Relaxed structures from a DFT study of Mg on Si's site in Si2ON2 (Cmc21)

They can include metastable forms and reference structures, such as a clean host or a free molecule. Learned potentials proposed many of the starting structures, and made any amorphous part.

A periodic cell (MgN64O32Si63, charge +2), relaxed in r2SCAN:
160
Lattice="-8.8846 0 9.712 8.8846 0 9.712 -8.8846 11.0019 0" pbc="T T T"
N -6.307 7.381 0.816
Si -7.202 9.955 2.257
Si -1.621 4.633 2.447
Si -2.939 1.875 2.451
Si -5.978 7.263 2.494
O -8.817 9.787 2.467
O -4.405 6.956 2.764
N 2.003 0.504 3.064
N -1.924 0.667 3.154
N -2.552 3.412 3.189
N -6.951 6.066 3.229
N -6.366 8.779 3.218
Si 1.59 0.7 4.768
Si -1.557 0.8 4.83
Si -11.753 9.079 4.848
Si -6.054 3.54 4.867
Si -2.897 3.558 4.875
Si -7.347 6.284 4.879
Si -1.562 6.305 4.866
Si -6.004 8.991 4.872
Si -2.869 9.055 4.883
O 0.031 1.081 4.995
O -4.481 3.858 5.144
O -8.905 6.644 5.148
O -4.443 9.356 5.142
N 2.486 1.967 5.556
N -2.459 2.054 5.61
N -7.04 4.748 5.631
N -1.966 4.804 5.611
N -6.369 7.482 5.636
N -2.484 7.542 5.619
N -6.954 10.23 5.597
N -10.835 10.312 5.62
N -6.4 2.028 5.651
Si 2.812 1.848 7.257
Si -2.783 1.914 7.29
Si -5.903 1.981 7.261
Si 1.571 4.613 7.283
Si -7.351 4.671 7.294
Si -1.565 4.674 7.282
Si -11.801 7.443 7.298
Si -5.991 7.383 7.3
Si -2.851 7.406 7.298
Si -10.46 10.147 7.293
Si -7.33 10.101 7.279
Si -1.596 10.204 7.318
O 4.389 1.579 7.495
O -0.005 4.316 7.496
O -8.9 9.757 7.526
O -4.373 1.619 7.55
O -4.424 7.058 7.563
O -8.924 4.3 7.769
N 1.921 0.603 8.044
N -1.89 0.667 8.049
N 2.44 3.343 8.043
N -6.367 3.449 8.012
N -2.473 3.428 8.047
N -10.864 6.183 8.046
N -2.471 8.915 8.044
N 1.943 6.106 8.077
N -6.953 6.153 8.06
N -1.916 6.175 8.052
N -11.434 8.944 8.068
N -6.391 8.876 8.06
N -6.708 0.749 8.287
N -6.701 0.847 9.594
Si -5.903 3.581 9.633
Si 1.59 0.745 9.732
Si -1.545 0.791 9.729
Si 7.259 0.919 9.711
Si 2.786 3.505 9.725
Si 5.846 3.547 9.715
Si -2.792 3.573 9.722
Si -10.511 6.325 9.716
Si -7.327 6.309 9.722
Si -1.548 6.338 9.727
Si -5.998 9.025 9.73
Si -11.826 9.079 9.744
Si -2.844 9.088 9.716
Mg -8.957 3.53 9.841
Si 1.563 6.232 9.754
O -9.092 1.642 9.899
O 0.025 1.078 10.005
O -4.389 3.919 9.982
O 4.327 4.008 9.956
O -8.912 6.546 9.985
O 0.019 6.677 9.985
Si -14.987 9.008 9.978
O -4.431 9.357 9.966
O -13.395 9.417 10.064
N -6.25 1.915 10.253
N -10.792 4.717 10.421
N -7.043 4.659 10.407
N -1.921 10.359 10.432
N 2.528 1.979 10.495
N 6.143 2.042 10.471
N -2.452 2.061 10.464
N 1.818 4.697 10.49
N -1.914 4.826 10.486
N -11.429 7.54 10.485
N -6.382 7.496 10.503
N -2.474 7.577 10.481
N -6.934 10.241 10.507
N -10.862 10.298 10.486
Si -6.003 1.77 12.081
Si -2.841 1.9 12.131
Si -1.516 10.167 12.09
Si 2.846 1.839 12.187
O -8.902 4.229 12.205
Si -7.299 4.596 12.158
Si 1.514 4.579 12.173
Si -1.592 4.663 12.167
Si -11.757 7.393 12.176
Si -6.01 7.388 12.189
Si -2.85 7.432 12.151
Si -10.478 10.147 12.156
Si -7.337 10.105 12.178
O -4.424 1.54 12.267
O -4.431 7.115 12.41
O -8.913 9.789 12.39
O 4.404 1.53 12.528
O -0.047 4.284 12.473
N -6.406 3.298 12.822
N -1.936 0.664 12.912
N -2.534 3.416 12.891
N 2.454 3.351 12.924
N -6.915 6.091 12.912
N -10.77 6.158 12.882
N -1.954 6.171 12.921
N -11.409 8.909 12.911
N -2.451 8.94 12.894
N 1.925 0.597 12.96
N -6.447 8.863 12.981
Si -6.025 3.48 14.538
Si -1.574 0.804 14.588
Si 1.561 0.767 14.631
Si -2.882 3.55 14.564
Si -7.289 6.277 14.611
Si -1.593 6.324 14.593
Si -6.028 9.05 14.654
O -4.464 3.857 14.772
O -8.866 6.596 14.813
O -4.449 9.385 14.81
O -0.001 1.122 14.87
N -2.51 2.051 15.324
N -6.936 4.738 15.31
N -1.942 4.79 15.346
N -2.528 7.563 15.34
N -10.813 10.293 15.341
N -6.412 7.545 15.415
N -6.897 10.321 15.498
Si -2.931 1.898 16.984
Si -1.646 4.662 17.023
Si -6.063 7.41 17.11
Si -7.302 10.165 17.175
O -4.477 7.134 17.31
O -8.886 10.062 17.367
N -2.038 0.683 17.76
N -2.566 3.416 17.772
N -6.487 8.902 17.966

A periodic cell (MgN64O32Si63, charge +4), relaxed in r2SCAN:
160
Lattice="-8.8846 0 9.712 8.8846 0 9.712 -8.8846 11.0019 0" pbc="T T T"
N -6.223 7.4 0.675
Si -2.935 1.902 2.448
Si -5.955 7.322 2.388
Si -1.596 4.628 2.45
O -8.91 9.74 2.506
O -4.392 7.067 2.698
Si -7.409 10.055 2.776
N 1.929 0.614 3.134
N -6.956 6.152 3.144
N -6.334 8.857 3.147
N -1.927 0.683 3.167
N -2.548 3.425 3.19
Si -1.577 0.821 4.846
Si -6.048 3.55 4.84
Si -7.351 6.318 4.821
Si 1.581 0.805 4.865
Si -2.904 3.575 4.872
Si -1.552 6.309 4.858
Si -5.933 9.016 4.864
Si -11.781 9.082 4.872
O 0.014 1.113 5.068
O -4.484 3.885 5.135
O -8.911 6.699 5.116
O -4.392 9.391 5.103
N -6.937 10.256 5.541
N -6.382 2.027 5.627
N 2.537 2.016 5.568
N -2.482 2.066 5.613
N -7.042 4.777 5.575
N -1.964 4.815 5.606
N -6.348 7.509 5.576
N -2.455 7.559 5.606
N -10.821 10.308 5.609
Si -5.902 1.958 7.246
Si 1.548 4.569 7.221
Si -7.333 4.677 7.245
Si -2.791 1.923 7.294
Si 2.869 1.875 7.264
Si -1.572 4.672 7.277
Si -5.964 7.384 7.256
Si -2.827 7.411 7.281
Si -11.756 7.467 7.35
Si -7.282 10.115 7.255
Si -10.4 10.181 7.269
Si -1.568 10.203 7.317
O 4.431 1.595 7.511
O -0.014 4.278 7.473
O -4.402 7.056 7.511
O -8.847 9.792 7.487
O -4.375 1.6 7.56
O -8.911 4.324 7.734
N 1.967 0.618 8.009
N -1.867 0.682 8.041
N -6.386 3.426 7.984
N -2.49 3.439 8.047
N 2.469 3.367 8.019
N 1.92 6.086 7.988
N -6.923 6.152 8.01
N -1.894 6.181 8.043
N -6.351 8.883 8.011
N -2.454 8.917 8.035
N -10.905 6.162 8.057
N -11.302 8.943 8.069
N -6.669 0.685 8.297
Si -14.285 8.389 9.29
N -6.643 0.756 9.608
Si -5.914 3.547 9.606
Si -1.493 0.844 9.715
Si 1.627 0.769 9.699
Si 7.275 0.918 9.716
Mg -8.948 3.49 9.731
Si 2.816 3.526 9.701
Si -2.801 3.581 9.724
Si 5.871 3.552 9.713
Si 1.549 6.228 9.681
Si -10.468 6.299 9.717
Si -7.298 6.297 9.673
Si -1.543 6.349 9.72
Si -5.985 9.029 9.693
Si -11.593 9.098 9.747
Si -2.843 9.088 9.7
O -9.061 1.608 9.908
O 4.355 4.045 9.932
O -8.88 6.556 9.923
O -13.225 9.385 9.926
O -4.424 9.362 9.949
O 0.073 1.157 9.96
O -4.408 3.889 9.984
O 0.036 6.704 9.961
N -6.237 1.858 10.249
N -7.063 4.631 10.36
N -10.753 4.71 10.422
N 1.832 4.723 10.445
N -1.937 10.362 10.44
N 2.571 2 10.464
N -2.445 2.067 10.463
N 6.165 2.051 10.47
N -1.916 4.839 10.48
N -11.347 7.548 10.483
N -6.364 7.493 10.45
N -2.463 7.587 10.48
N -10.743 10.34 10.497
N -6.93 10.251 10.459
Si -5.975 1.789 12.068
Si -2.829 1.899 12.13
Si -7.301 4.582 12.107
Si 1.524 4.617 12.133
Si -6.004 7.386 12.134
Si -2.869 7.419 12.141
Si -7.299 10.13 12.138
Si -1.64 10.179 12.104
Si 2.865 1.869 12.16
Si -1.59 4.675 12.161
Si -11.705 7.419 12.171
Si -10.409 10.178 12.178
O -4.415 1.488 12.287
O -8.888 4.219 12.254
O -4.439 7.076 12.383
O -8.859 9.799 12.418
O 4.414 1.549 12.521
O -0.033 4.328 12.452
N -6.363 3.315 12.787
N -6.928 6.089 12.83
N 1.943 0.623 12.923
N -1.906 0.682 12.915
N -2.529 3.421 12.882
N 2.469 3.39 12.888
N -10.771 6.158 12.877
N -1.964 6.181 12.925
N -11.354 8.931 12.9
N -6.401 8.88 12.919
N -2.509 8.932 12.913
Si -5.985 3.51 14.502
Si -7.304 6.24 14.506
Si -1.547 0.827 14.59
Si 1.568 0.779 14.593
Si -2.863 3.557 14.557
Si -1.603 6.332 14.593
Si -11.692 9.074 14.584
Si -6.02 9.072 14.587
O -4.44 3.901 14.771
O -8.851 6.614 14.787
O 0.019 1.162 14.859
O -4.461 9.42 14.852
N -2.496 2.063 15.324
N -6.951 4.728 15.252
N -1.922 4.797 15.337
N -6.329 7.48 15.257
N -10.769 10.309 15.34
N -2.605 7.541 15.373
N -6.926 10.308 15.444
Si -6.156 7.345 16.912
Si -2.89 1.897 16.986
Si -1.635 4.658 17.008
Si -7.294 10.162 17.131
O -8.861 10.033 17.385
O -4.546 7.36 17.636
N -2.003 0.68 17.761
N -2.521 3.411 17.776
N -6.445 8.838 17.754

A periodic cell (MgN32O16Si31, charge +4), relaxed in HSE06:
80
Lattice="8.8846 -5.5009 0 -8.8846 -5.5009 0 0 -5.5009 -9.712" pbc="T T T"
Mg -0.027 -13.078 -9.69
Si -1.495 -10.15 -9.69
Si 7.241 -10.09 -9.687
Si -2.795 -7.425 -9.701
O -0.199 -14.946 -9.564
Si -2.887 -12.888 -9.647
O -4.487 -12.505 -9.524
O 4.483 -12.659 -9.448
O 0.097 -9.918 -9.419
N -6.237 -9.185 -9.171
N 1.821 -11.953 -9.051
N -1.807 -11.737 -8.96
N 6.928 -11.637 -8.952
N 2.709 -9.196 -9.006
N -2.413 -8.933 -8.93
N 6.174 -8.92 -8.917
Si 1.569 -11.96 -7.286
Si -5.975 -9.22 -7.339
Si 2.93 -9.242 -7.275
Si -2.831 -9.097 -7.269
Si -1.626 -6.332 -7.299
Si -1.579 -11.849 -7.213
Si 5.999 -9.098 -7.22
O -0.022 -6.79 -7.225
O -0.008 -12.29 -7.121
O -4.413 -9.49 -7.134
O 4.46 -9.486 -6.865
Si 1.474 -6.485 -6.95
N -6.93 -10.433 -6.579
N -6.392 -7.71 -6.573
N -2.523 -13.074 -6.495
N 1.941 -10.455 -6.542
N -1.926 -10.336 -6.49
N 6.997 -10.329 -6.516
N 2.509 -7.71 -6.544
N -2.5 -7.586 -6.501
Si -6.003 -7.448 -4.868
Si 1.585 -4.729 -4.879
Si 1.535 -10.264 -4.841
Si -1.602 -10.169 -4.8
Si 2.918 -7.539 -4.843
Si -2.884 -7.421 -4.832
Si 6.037 -7.435 -4.811
Si -1.539 -4.684 -4.842
O -0.012 -9.842 -4.6
O 4.446 -7.152 -4.556
O -4.458 -7.064 -4.62
O 0.047 -4.373 -4.607
N -6.303 -9.024 -4.164
N 1.884 -6.295 -4.182
N -1.942 -11.683 -4.063
N 2.519 -9.046 -4.094
N 6.451 -8.941 -4.083
N -1.895 -6.21 -4.078
N 1.929 -11.744 -4.005
N -2.605 -8.947 -4.035
Si 3.023 -9.112 -2.465
Si 1.569 -6.437 -2.498
Si 2.706 -3.636 -2.501
Si -1.561 -6.334 -2.411
Si 7.273 -6.268 -2.383
Si -2.756 -3.583 -2.413
Si -2.918 -9.032 -2.347
Si -7.333 -6.345 -2.294
O -4.33 -3.937 -2.164
O -0.018 -11.837 -2.057
O 0.018 -6.78 -2.015
O -4.602 -9.052 -1.79
N 2.544 -7.635 -1.744
N 1.947 -4.947 -1.73
N -2.168 -10.34 -1.615
N -6.58 -7.705 -1.619
N -2.459 -7.552 -1.594
N 6.468 -7.59 -1.646
N -1.832 -4.822 -1.65
N 2.243 -10.357 -1.405
Si 3.421 -2.613 -0.408
Si 2.986 -7.52 -0.111
N -6.638 -4.772 -0.099
Si 1.614 -4.82 -0.037

A periodic cell (MgN32O16Si31, charge +2), relaxed in HSE06:
80
Lattice="8.8846 -5.5009 0 -8.8846 -5.5009 0 0 -5.5009 -9.712" pbc="T T T"
Si -3.066 -12.94 -9.698
Si 1.615 -10.302 -9.676
Si -1.543 -10.202 -9.711
O -0.21 -14.869 -9.551
Mg -0.076 -12.996 -9.601
O 4.53 -12.621 -9.471
O -4.594 -12.488 -9.392
O 0.044 -10.047 -9.396
Si 2.731 -7.513 -9.439
N -6.197 -9.146 -9.166
N 1.869 -11.943 -8.999
N -1.925 -11.778 -9.003
N 7.003 -11.63 -8.994
N -2.395 -8.927 -8.968
N 2.581 -9.163 -8.866
N 6.134 -8.95 -8.949
Si 1.696 -6.565 -7.425
Si 1.561 -12.003 -7.253
Si -1.635 -11.881 -7.271
Si -5.953 -9.251 -7.318
Si -2.778 -9.069 -7.299
Si 5.965 -9.14 -7.255
Si -1.481 -6.32 -7.339
O -0.044 -12.324 -7.239
O -4.365 -9.401 -7.15
Si 2.896 -9.286 -7.176
O 0.091 -6.7 -7.236
O 4.451 -9.577 -6.861
N -6.797 -10.533 -6.608
N 7.002 -10.334 -6.555
N -2.563 -13.098 -6.521
N 1.949 -10.539 -6.459
N -1.906 -10.354 -6.538
N -6.435 -7.764 -6.532
N 2.476 -7.778 -6.467
N -2.397 -7.573 -6.548
Si -2.832 -7.431 -4.889
Si 1.625 -4.774 -4.921
Si -1.517 -4.698 -4.885
Si 1.577 -10.304 -4.782
Si -1.569 -10.195 -4.846
Si -5.998 -7.516 -4.827
Si 2.859 -7.529 -4.831
Si 6.008 -7.453 -4.832
O -4.426 -7.142 -4.703
O 0.067 -4.407 -4.712
O 0.016 -9.931 -4.592
O 4.423 -7.194 -4.547
N -1.953 -11.698 -4.097
N -6.399 -9.01 -4.068
N 6.47 -8.953 -4.107
N -2.494 -8.938 -4.108
N 1.903 -6.278 -4.107
N -1.896 -6.206 -4.092
N 2.5 -9.042 -4.049
N 2.015 -11.759 -3.947
Si -2.936 -9.067 -2.443
Si 3.021 -9.058 -2.445
Si -1.595 -6.358 -2.414
Si 1.569 -6.369 -2.442
Si 7.305 -6.256 -2.416
Si -2.745 -3.572 -2.437
Si 2.795 -3.587 -2.36
Si -7.285 -6.352 -2.261
O 4.56 -9.383 -2.165
O -4.51 -9.3 -2.162
O 0.015 -11.859 -2.102
O -0.002 -6.76 -1.985
N -2.078 -10.307 -1.668
N 2.55 -7.587 -1.711
N 6.501 -7.58 -1.674
N -1.86 -4.83 -1.673
N -2.562 -7.558 -1.643
N 1.94 -4.897 -1.641
N 2.239 -10.293 -1.412
N -6.558 -7.647 -1.444
Si 3.018 -7.48 -0.089
N -6.629 -4.7 -0.114
Si 7.254 -4.558 -0.011
Si -2.749 -1.903 -0.012

A periodic cell (MgN32O16Si31, net moment 2 μB), relaxed in HSE06:
80
Lattice="8.8846 -5.5009 0 -8.8846 -5.5009 0 0 -5.5009 -9.712" pbc="T T T"
Mg 1.383 -15.475 -9.702
Si -2.946 -12.898 -9.705
Si 2.956 -12.942 -9.71
Si -1.574 -10.182 -9.689
Si 7.17 -10.094 -9.665
O 4.499 -12.448 -9.618
O -4.517 -12.464 -9.521
O 0.008 -9.882 -9.447
O -0.308 -15.035 -9.296
N 1.962 -11.726 -8.969
N 6.928 -11.663 -8.952
N 2.524 -8.988 -8.969
N 6.084 -8.934 -8.959
N -1.981 -11.689 -8.942
N -6.1 -8.897 -8.928
N -2.496 -8.923 -8.945
N 1.909 -6.301 -8.933
Si 1.575 -11.884 -7.302
Si -1.561 -11.843 -7.28
Si -5.906 -9.08 -7.3
Si -2.826 -9.076 -7.257
Si 2.843 -9.114 -7.272
Si 5.937 -9.067 -7.26
Si -1.581 -6.296 -7.296
Si 1.574 -6.341 -7.229
O 0.003 -12.208 -7.062
O -0.001 -6.625 -7.056
O -4.364 -9.422 -6.89
O 4.39 -9.413 -6.911
N 1.904 -10.35 -6.55
N -2.513 -13.062 -6.522
N 2.523 -13.093 -6.535
N -6.867 -10.339 -6.548
N -1.875 -10.316 -6.524
N 6.901 -10.304 -6.532
N -2.46 -7.559 -6.518
N 2.478 -7.601 -6.519
Si 1.578 -10.208 -4.874
Si -5.995 -7.46 -4.886
Si -2.858 -7.416 -4.854
Si 2.889 -7.437 -4.866
Si -1.566 -4.672 -4.872
Si 1.592 -4.696 -4.886
Si -1.546 -10.166 -4.844
Si 6.034 -7.416 -4.846
O 0.018 -4.381 -4.67
O 0.026 -9.85 -4.565
O -4.435 -7.116 -4.601
O 4.455 -7.116 -4.596
N 1.915 -11.75 -4.168
N -1.942 -11.668 -4.088
N -6.391 -8.957 -4.114
N 2.532 -8.961 -4.138
N -2.472 -8.92 -4.093
N 6.439 -8.917 -4.093
N -1.953 -6.167 -4.09
N 1.954 -6.205 -4.111
Si 2.967 -9.051 -2.49
Si -7.311 -6.398 -2.509
Si 2.853 -3.625 -2.453
Si -2.888 -9.068 -2.43
Si 1.566 -6.368 -2.438
Si -1.575 -6.341 -2.419
Si 7.299 -6.287 -2.408
Si -2.795 -3.577 -2.424
O 0.01 -12.025 -2.168
O -4.463 -9.388 -2.206
O 4.507 -9.393 -2.194
O -0.004 -6.694 -2.205
N 2.069 -10.38 -1.832
N -6.437 -7.615 -1.687
N -2.53 -7.559 -1.661
N 2.496 -7.611 -1.687
N 6.474 -7.59 -1.662
N 1.933 -4.854 -1.682
N -1.914 -4.83 -1.656
N -2.023 -10.316 -1.649
Si 1.573 -4.733 -0.002
Si 2.868 -1.998 -0.027
Si -2.843 -1.905 -0.005

A periodic cell (MgN32O16Si31, charge -2), relaxed in HSE06:
80
Lattice="8.8846 -5.5009 0 -8.8846 -5.5009 0 0 -5.5009 -9.712" pbc="T T T"
Si -2.966 -12.906 -9.708
Si -1.577 -10.174 -9.697
Si 7.238 -10.091 -9.658
Si -2.84 -7.384 -9.71
Si 2.793 -7.433 -9.709
O 4.505 -12.423 -9.578
O -4.517 -12.501 -9.53
O 0.008 -9.89 -9.46
O -0.249 -15.022 -9.279
N 1.955 -11.721 -8.968
N 2.566 -9.011 -8.976
N 6.123 -8.941 -8.961
N -1.986 -11.685 -8.95
N 6.97 -11.665 -8.938
N -6.091 -8.882 -8.928
N -2.498 -8.914 -8.942
N 1.8 -6.367 -8.94
Si 1.587 -11.877 -7.299
Si -1.561 -11.84 -7.29
Si -5.928 -9.09 -7.306
Si -2.839 -9.07 -7.257
Si 2.842 -9.099 -7.282
Si 5.942 -9.067 -7.267
Si -1.554 -6.294 -7.271
Si 1.563 -6.348 -7.315
O 0.003 -12.19 -7.067
O -4.372 -9.415 -6.885
O 4.399 -9.396 -6.908
O -0.011 -6.589 -6.904
N -6.877 -10.343 -6.552
N -2.501 -13.062 -6.524
N 2.516 -13.097 -6.527
N 1.922 -10.354 -6.547
N -1.884 -10.315 -6.531
N 6.891 -10.3 -6.52
N -2.473 -7.554 -6.517
N 2.466 -7.599 -6.527
Si -1.536 -10.164 -4.85
Si 1.603 -10.205 -4.856
Si -6.016 -7.466 -4.87
Si 2.882 -7.446 -4.88
Si -1.567 -4.663 -4.863
Si 1.597 -4.709 -4.896
Si -2.863 -7.418 -4.85
Si 6.027 -7.406 -4.848
O 0.016 -4.381 -4.658
O 0.031 -9.848 -4.606
O -4.44 -7.135 -4.603
O 4.454 -7.085 -4.631
N 1.919 -11.75 -4.165
N 2.561 -8.957 -4.154
N -1.947 -11.659 -4.091
N -6.384 -8.974 -4.113
N -2.456 -8.918 -4.091
N 6.432 -8.907 -4.09
N -1.966 -6.16 -4.086
N 1.953 -6.21 -4.111
Si 2.875 -9.118 -2.455
Si -7.299 -6.329 -2.463
Si -2.868 -9.084 -2.422
Si 1.591 -6.366 -2.434
Si -1.574 -6.334 -2.416
Si 7.334 -6.314 -2.411
Si -2.845 -3.566 -2.42
Si 2.856 -3.597 -2.436
O 0.004 -12.184 -2.232
O -4.444 -9.409 -2.227
O 4.476 -9.376 -2.213
O 0.001 -6.661 -2.214
N 1.935 -10.334 -1.881
N -6.416 -7.61 -1.693
N -2.512 -7.568 -1.661
N 2.521 -7.59 -1.687
N 6.441 -7.578 -1.661
N 1.946 -4.851 -1.68
N -1.936 -4.822 -1.66
N -1.968 -10.323 -1.65
Mg 1.451 -10.08 -0.006
Si 2.954 -7.438 -0.002
Si 1.595 -4.716 0.001

A periodic cell (MgN32O16Si31, charge -1, net moment 1 μB), relaxed in HSE06:
80
Lattice="8.8846 -5.5009 0 -8.8846 -5.5009 0 0 -5.5009 -9.712" pbc="T T T"
Si -2.944 -12.901 -9.707
Si -1.58 -10.173 -9.697
Si 7.205 -10.099 -9.657
O 4.49 -12.431 -9.581
O -4.512 -12.476 -9.507
O 0.004 -9.877 -9.456
O -0.28 -15.067 -9.224
N 1.954 -11.716 -8.968
N 6.935 -11.671 -8.954
N 2.523 -8.978 -8.963
N 6.102 -8.938 -8.966
N -1.979 -11.685 -8.95
N -6.107 -8.894 -8.923
N -2.507 -8.919 -8.946
N 1.914 -6.3 -8.924
Si 1.581 -11.873 -7.299
Si -1.56 -11.839 -7.287
Si -5.917 -9.066 -7.298
Si -2.832 -9.073 -7.257
Si 2.843 -9.11 -7.267
Si 5.949 -9.067 -7.267
Si -1.576 -6.295 -7.297
Si 1.578 -6.334 -7.227
O 0.003 -12.194 -7.066
O 0 -6.623 -7.043
O -4.37 -9.405 -6.882
O 4.4 -9.406 -6.924
N -2.504 -13.062 -6.526
N 2.518 -13.085 -6.524
N -6.864 -10.332 -6.547
N -1.881 -10.315 -6.528
N 1.908 -10.347 -6.543
N 6.901 -10.307 -6.526
N -2.457 -7.557 -6.518
N 2.489 -7.592 -6.524
Si -6.009 -7.459 -4.868
Si -2.859 -7.419 -4.852
Si 2.9 -7.442 -4.863
Si -1.566 -4.665 -4.865
Si 1.602 -4.705 -4.881
Si -1.536 -10.162 -4.846
Si 1.596 -10.198 -4.849
Si 6.038 -7.405 -4.848
O 0.022 -4.388 -4.673
O 0.03 -9.835 -4.595
O -4.435 -7.127 -4.606
O 4.465 -7.081 -4.62
N 1.91 -11.752 -4.17
N 2.568 -8.955 -4.156
N -1.932 -11.662 -4.091
N -6.38 -8.971 -4.111
N -2.465 -8.92 -4.09
N 6.437 -8.909 -4.096
N -1.958 -6.163 -4.091
N 1.955 -6.211 -4.105
Si 2.889 -9.127 -2.461
Si -7.306 -6.323 -2.476
Si -2.871 -9.082 -2.423
Si 1.581 -6.381 -2.429
Si -1.577 -6.332 -2.419
Si 7.331 -6.311 -2.41
Si -2.837 -3.569 -2.426
Si 2.856 -3.615 -2.441
O 0.006 -12.171 -2.198
O -4.449 -9.402 -2.207
O 4.484 -9.378 -2.215
O -0.006 -6.674 -2.206
N 1.959 -10.348 -1.871
N -6.43 -7.618 -1.695
N -2.525 -7.562 -1.662
N 2.508 -7.609 -1.681
N 6.436 -7.578 -1.667
N 1.942 -4.86 -1.68
N -1.929 -4.821 -1.66
N -1.972 -10.32 -1.648
Mg 1.4 -9.981 -0.06
Si 2.947 -7.441 -0.002
Si 1.577 -4.722 -0.005
Si 2.863 -1.988 -0.048
Si -2.859 -1.898 -0.009

A periodic cell (MgN32O16Si31, charge -1, net moment 1 μB), relaxed in HSE06:
80
Lattice="8.8846 -5.5009 0 -8.8846 -5.5009 0 0 -5.5009 -9.712" pbc="T T T"
Si -2.959 -12.915 -9.709
Si 2.963 -12.936 -9.702
Si -1.566 -10.191 -9.689
Si 1.596 -10.219 -9.703
Si 7.203 -10.093 -9.672
Si -2.824 -7.4 -9.708
Si 2.806 -7.441 -9.686
O -4.511 -12.502 -9.557
O 4.516 -12.451 -9.604
Mg -7.458 -10.077 -9.634
O 0.015 -9.895 -9.453
O -0.274 -14.994 -9.383
N 1.971 -11.721 -8.967
N 2.567 -9.013 -8.971
N 6.108 -8.948 -8.955
N -1.981 -11.698 -8.947
N 6.964 -11.665 -8.943
N -6.103 -8.88 -8.926
N -2.484 -8.926 -8.944
N 1.827 -6.36 -8.933
Si -1.56 -11.853 -7.288
Si 1.586 -11.891 -7.303
Si -5.918 -9.097 -7.301
Si -2.831 -9.081 -7.26
Si 2.844 -9.108 -7.278
Si 5.936 -9.075 -7.263
Si 1.565 -6.355 -7.31
Si -1.556 -6.3 -7.277
O 0.007 -12.204 -7.068
O -4.367 -9.429 -6.898
O 4.393 -9.406 -6.895
O -0.01 -6.595 -6.929
N -6.874 -10.347 -6.55
N -2.506 -13.071 -6.521
N 2.52 -13.103 -6.526
N 1.919 -10.363 -6.547
N -1.881 -10.326 -6.53
N 6.892 -10.308 -6.524
N -2.467 -7.564 -6.522
N 2.453 -7.614 -6.516
Si -1.549 -10.177 -4.852
Si 1.585 -10.215 -4.876
Si -6.001 -7.468 -4.879
Si -2.857 -7.426 -4.858
Si 2.867 -7.441 -4.88
Si -1.565 -4.678 -4.869
Si 1.591 -4.703 -4.899
Si 6.022 -7.426 -4.849
O 0.014 -4.384 -4.655
O 0.024 -9.873 -4.577
O -4.434 -7.132 -4.604
O 4.443 -7.134 -4.609
N 1.93 -11.745 -4.155
N -1.957 -11.675 -4.093
N -6.401 -8.959 -4.109
N 2.514 -8.959 -4.125
N -2.464 -8.928 -4.097
N 6.435 -8.924 -4.089
N -1.958 -6.174 -4.088
N 1.96 -6.201 -4.106
Si 2.958 -9.044 -2.479
Si -7.304 -6.403 -2.492
Si -2.884 -9.078 -2.432
Si -1.568 -6.351 -2.419
Si 1.582 -6.354 -2.436
Si 7.298 -6.296 -2.414
Si -2.8 -3.583 -2.419
Si 2.854 -3.606 -2.441
O 0.006 -12.033 -2.205
O -4.458 -9.393 -2.231
O 4.502 -9.401 -2.199
O 0.007 -6.682 -2.212
N 2.061 -10.373 -1.82
N -2.03 -10.333 -1.652
N -6.425 -7.608 -1.682
N -2.509 -7.576 -1.663
N 2.52 -7.592 -1.685
N 6.476 -7.597 -1.659
N -1.918 -4.839 -1.655
N 1.942 -4.847 -1.676

A periodic cell (MgN32O16Si31, charge +1, net moment 3 μB), relaxed in HSE06:
80
Lattice="8.8846 -5.5009 0 -8.8846 -5.5009 0 0 -5.5009 -9.712" pbc="T T T"
Si -2.947 -12.898 -9.702
Si -1.564 -10.196 -9.696
Si 7.183 -10.077 -9.66
O 4.517 -12.547 -9.582
O -4.522 -12.467 -9.515
O 0.015 -9.9 -9.44
O -0.287 -15.015 -9.296
N 1.963 -11.739 -8.965
N 2.534 -9.012 -8.969
N 6.095 -8.929 -8.953
N 2.681 -14.36 -8.901
N -1.985 -11.688 -8.939
N 6.938 -11.653 -8.948
N -2.46 -8.925 -8.949
N 1.917 -6.332 -8.923
Si 1.564 -11.876 -7.288
Si -1.569 -11.848 -7.278
Si -2.8 -9.079 -7.271
Si 2.856 -9.123 -7.269
Si 5.943 -9.066 -7.256
Si -1.587 -6.294 -7.287
Si -5.925 -9.095 -7.209
Si 1.564 -6.371 -7.219
O 0.001 -12.211 -7.07
O -4.373 -9.45 -7.022
O -0.007 -6.638 -7.049
O 4.397 -9.425 -6.913
N -2.515 -13.062 -6.513
N 2.512 -13.1 -6.529
N -6.888 -10.351 -6.542
N 1.908 -10.355 -6.55
N -1.882 -10.321 -6.519
N 6.905 -10.304 -6.527
N -2.479 -7.562 -6.525
N 2.491 -7.607 -6.519
Si 1.574 -10.204 -4.874
Si -6.002 -7.459 -4.869
Si -2.862 -7.419 -4.855
Si 2.904 -7.442 -4.866
Si -1.577 -4.675 -4.865
Si 1.572 -4.705 -4.867
Si -1.545 -10.16 -4.841
Si 6.04 -7.411 -4.836
O 0.008 -4.381 -4.654
O 0.028 -9.835 -4.567
O -4.443 -7.119 -4.611
O 4.46 -7.104 -4.583
N 1.901 -11.753 -4.171
N -1.924 -11.667 -4.084
N -6.387 -8.968 -4.12
N 2.549 -8.969 -4.142
N -2.482 -8.922 -4.094
N 6.433 -8.918 -4.089
N -1.96 -6.172 -4.092
N 1.947 -6.218 -4.12
Si 2.993 -9.057 -2.505
Si -7.3 -6.409 -2.51
Si 1.549 -6.377 -2.454
Si 2.859 -3.645 -2.456
Si -2.889 -9.068 -2.427
Si -1.581 -6.349 -2.422
Si 7.314 -6.271 -2.405
Si -2.775 -3.572 -2.419
O -4.462 -9.405 -2.2
O 4.524 -9.373 -2.155
O -0.01 -6.713 -2.205
O 0.028 -11.982 -2.135
N 2.13 -10.401 -1.84
N -6.439 -7.636 -1.689
N -2.541 -7.558 -1.66
N 2.498 -7.616 -1.695
N 6.499 -7.582 -1.663
N 1.94 -4.878 -1.682
N -1.901 -4.833 -1.66
N -2.012 -10.305 -1.642
Mg 1.343 -10.081 -0.05
Si 2.964 -7.364 -0.05
Si 1.568 -4.731 -0.009
Si 2.878 -2.027 -0.032
Si -2.79 -1.913 -0.007
